Relaxed structures: Hf2ZrTiN4

In Hf2ZrTiN4, one Zr atom in 4 was replaced by Nb or Pb. All runs used one cell of 32 atoms, in which the atoms and the lattice relaxed.

Hf2ZrTiN4 (P4/mmm), relaxed in r2SCAN:
{"group": "P4/mmm", "cell": {"a": 4.485, "c": 4.485}, "sites": [["Hf", "2f", 0, 0.5, 0], ["N", "1a", 0, 0, 0], ["N", "1c", 0.5, 0.5, 0], ["N", "2e", 0, 0.5, 0.5], ["Ti", "1b", 0, 0, 0.5], ["Zr", "1d", 0.5, 0.5, 0.5]]}

Hf2ZrTiN4 (P4/mmm), relaxed in PBEsol:
{"group": "P4/mmm", "cell": {"a": 4.457, "c": 4.458}, "sites": [["Hf", "2f", 0, 0.5, 0], ["N", "1a", 0, 0, 0], ["N", "1c", 0.5, 0.5, 0], ["N", "2e", 0, 0.5, 0.5], ["Ti", "1b", 0, 0, 0.5], ["Zr", "1d", 0.5, 0.5, 0.5]]}

Hf2ZrTiN4 (P4/mmm), relaxed in HSE06:
{"group": "P4/mmm", "cell": {"a": 4.471, "c": 4.471}, "sites": [["Hf", "2f", 0, 0.5, 0], ["N", "1a", 0, 0, 0], ["N", "1c", 0.5, 0.5, 0], ["N", "2e", 0, 0.5, 0.5], ["Ti", "1b", 0, 0, 0.5], ["Zr", "1d", 0.5, 0.5, 0.5]]}

Nb substituting for Zr in Hf2ZrTiN4 (P4/mmm), 1 in 4, relaxed in r2SCAN:
{"group": "I4/mmm", "cell": {"a": 8.946, "c": 8.947}, "sites": [["Hf", "16n", 0, 0.2484, 0.2523], ["N", "4d", 0, 0.5, 0.25], ["N", "4e", 0, 0, 0.249], ["N", "8f", 0.25, 0.25, 0.25], ["N", "8i", 0, 0.2502, 0], ["N", "8j", 0, 0.2498, 0.5], ["Nb", "2b", 0, 0, 0.5], ["Ti", "8h", 0.2496, 0.2496, 0], ["Zr", "2a", 0, 0, 0], ["Zr", "4c", 0, 0.5, 0]]}

Nb substituting for Zr in Hf2ZrTiN4 (P4/mmm), 1 in 4, relaxed in PBEsol:
{"group": "I4/mmm", "cell": {"a": 8.891, "c": 8.892}, "sites": [["Hf", "16n", 0, 0.2488, 0.2517], ["N", "4d", 0, 0.5, 0.25], ["N", "4e", 0, 0, 0.2502], ["N", "8f", 0.25, 0.25, 0.25], ["N", "8i", 0, 0.2502, 0], ["N", "8j", 0, 0.2489, 0.5], ["Nb", "2b", 0, 0, 0.5], ["Ti", "8h", 0.2499, 0.2499, 0.5], ["Zr", "2a", 0, 0, 0], ["Zr", "4c", 0, 0.5, 0]]}

Nb substituting for Zr in Hf2ZrTiN4 (P4/mmm), 1 in 4, relaxed in HSE06:
{"group": "I4/mmm", "cell": {"a": 8.918, "c": 8.918}, "sites": [["Hf", "16n", 0, 0.248, 0.2528], ["N", "4d", 0, 0.5, 0.25], ["N", "4e", 0, 0, 0.2482], ["N", "8f", 0.25, 0.25, 0.25], ["N", "8i", 0, 0.2502, 0], ["N", "8j", 0, 0.2503, 0.5], ["Nb", "2b", 0, 0, 0.5], ["Ti", "8h", 0.2485, 0.2485, 0], ["Zr", "2a", 0, 0, 0], ["Zr", "4c", 0, 0.5, 0]]}

Pb substituting for Zr in Hf2ZrTiN4 (P4/mmm), 1 in 4, relaxed in r2SCAN:
{"group": "I4/mmm", "cell": {"a": 9.049, "c": 9.055}, "sites": [["Hf", "16n", 0, 0.2528, 0.2471], ["N", "4d", 0, 0.5, 0.25], ["N", "4e", 0, 0, 0.24], ["N", "8f", 0.25, 0.25, 0.25], ["N", "8i", 0, 0.2492, 0], ["N", "8j", 0, 0.2608, 0.5], ["Pb", "2b", 0, 0, 0.5], ["Ti", "8h", 0.2402, 0.2402, 0], ["Zr", "2a", 0, 0, 0], ["Zr", "4c", 0, 0.5, 0]]}

Pb substituting for Zr in Hf2ZrTiN4 (P4/mmm), 1 in 4, relaxed in PBEsol:
{"group": "I4/mmm", "cell": {"a": 8.991, "c": 8.998}, "sites": [["Hf", "16n", 0, 0.2529, 0.2471], ["N", "4d", 0, 0.5, 0.25], ["N", "4e", 0, 0, 0.2406], ["N", "8f", 0.25, 0.25, 0.25], ["N", "8i", 0, 0.2492, 0], ["N", "8j", 0, 0.2597, 0.5], ["Pb", "2b", 0, 0, 0.5], ["Ti", "8h", 0.2405, 0.2405, 0], ["Zr", "2a", 0, 0, 0], ["Zr", "4c", 0, 0.5, 0]]}

Pb substituting for Zr in Hf2ZrTiN4 (P4/mmm), 1 in 4, relaxed in HSE06:
{"group": "I4/mmm", "cell": {"a": 9.023, "c": 9.03}, "sites": [["Hf", "16n", 0, 0.2528, 0.2473], ["N", "4d", 0, 0.5, 0.25], ["N", "4e", 0, 0, 0.2404], ["N", "8f", 0.25, 0.25, 0.25], ["N", "8i", 0, 0.2493, 0], ["N", "8j", 0, 0.2609, 0.5], ["Pb", "2b", 0, 0, 0.5], ["Ti", "8h", 0.2386, 0.2386, 0], ["Zr", "2a", 0, 0, 0], ["Zr", "4c", 0, 0.5, 0]]}
